Relaxed structures: Ge2SiN4

Hydrostatic pressure was applied to Ge2SiN4. The atoms and the lattice relaxed at each pressure.

Ge2SiN4 (Cc), at 4 GPa, relaxed in PBEsol (Quantum ESPRESSO):
{"group": "Cc", "cell": {"a": 6.691, "b": 9.398, "c": 5.755, "beta": 125.43}, "sites": [["Ge", "4a", 0.0574, 0.1883, 0.1166], ["Ge", "4a", 0.2533, 0.1247, 0.7554], ["N", "4a", 0.0406, 0.4757, 0.5122], ["N", "4a", 0.1951, 0.2592, 0.942], ["N", "4a", 0.2731, 0.2214, 0.496], ["N", "4a", 0.4908, 0.4974, 0.0501], ["Si", "4a", 0.1897, 0.4402, 0.8778]]}

Ge2SiN4 (Cc), at 8 GPa, relaxed in PBEsol (Quantum ESPRESSO):
{"group": "Cc", "cell": {"a": 6.652, "b": 9.346, "c": 5.722, "beta": 125.43}, "sites": [["Ge", "4a", 0.0573, 0.1883, 0.1163], ["Ge", "4a", 0.2535, 0.1247, 0.7556], ["N", "4a", 0.0391, 0.4771, 0.5123], ["N", "4a", 0.198, 0.2592, 0.9448], ["N", "4a", 0.2713, 0.2231, 0.4958], ["N", "4a", 0.4911, 0.4974, 0.0473], ["Si", "4a", 0.1897, 0.4403, 0.878]]}

Ge2SiN4 (Cc), at 16 GPa, relaxed in PBEsol (Quantum ESPRESSO):
{"group": "Cc", "cell": {"a": 6.577, "b": 9.25, "c": 5.66, "beta": 125.41}, "sites": [["Ge", "4a", 0.0569, 0.1884, 0.1154], ["Ge", "4a", 0.254, 0.1247, 0.7559], ["N", "4a", 0.036, 0.4802, 0.5126], ["N", "4a", 0.2045, 0.2592, 0.9512], ["N", "4a", 0.2671, 0.2267, 0.4952], ["N", "4a", 0.4916, 0.4974, 0.0414], ["Si", "4a", 0.1899, 0.4405, 0.8784]]}
